Computed properties of HfNbTiGeO8 (P222)

HfNbTiGeO8 was modelled from HfZrTi2O8 (P222; itself made from HfO2 by substitution) by replacing Zr by Nb, then replacing 50% of the Ti by Ge in an ordered pattern.

Method
The geometry is from PBEsol (Quantum ESPRESSO, 45 Ry cutoff) under symmetry constraints. Single-point runs followed with rev-vdW-DF2 (VASP). Values from the machine-learned potential MACE-MPA-0 follow a separate relaxation.

Computing times, on virtual CPUs of a shared server
Method | k-points | One run
PBEsol (Quantum ESPRESSO) | 6×6×6 | 2.3 min on 12 CPUs
r2SCAN (VASP) | 6×6×6 | not given
MACE-MPA-0 | n/a | under 1 s on 1 CPU
One run is the wall time to compute the 12-atom cell from scratch, at fixed geometry with those k-points, plus any analysis of its bands, orbitals and charges, which differs between methods.

The density of states is a broadened average over interpolated bands, and can be 20% or more from the value at the Fermi level itself. The orbitals' densities at the program's own Fermi level add up to more than the PBEsol density of states. Two such values in three are over 10% too low, and some by half. PBEsol often misses the gap of magnetic compounds like this one. The spins were started parallel, and another order may lie lower. A review of the runs doubts the density of states and spin moment per atom from rev-vdW-DF2 (VASP), as a missing or small moment may come from starting with too little spin, or none.

Properties
Method | Formation energy (eV/atom) | Spin moment per atom (μB) | Volume per atom (Å³) | Density of states within 0.4 eV of E_F (states/eV per atom)
PBEsol | −2.758 | 0.08 | 10.03 | 0.23
MACE-MPA-0 | −2.802 | n/a | 10.39 | n/a
rev-vdW-DF2 | n/a | 0.04 | n/a | 0.30

It has no band gap in PBEsol, and the states at the Fermi level are mainly Ti d and Nb d.

Stability
At 0 K, MACE-MPA-0 finds it unstable, with imaginary vibration at the zone centre (down to 59i cm⁻¹).

Structure
data_HfNbTiGeO8
_symmetry_space_group_name_H-M 'P222'
_symmetry_Int_Tables_number 16
_cell_length_a 4.848
_cell_length_b 4.921
_cell_length_c 5.044
_cell_angle_alpha 90
_cell_angle_beta 90
_cell_angle_gamma 90
loop_
_atom_site_label
_atom_site_fract_x
_atom_site_fract_y
_atom_site_fract_z
O1 0.2895 0.2983 0.6831
O2 0.2221 0.2099 0.1929
Ge1 0 0 0
Ti1 0 0.5 0.5
Nb1 0.5 0 0.5
Hf1 0.5 0.5 0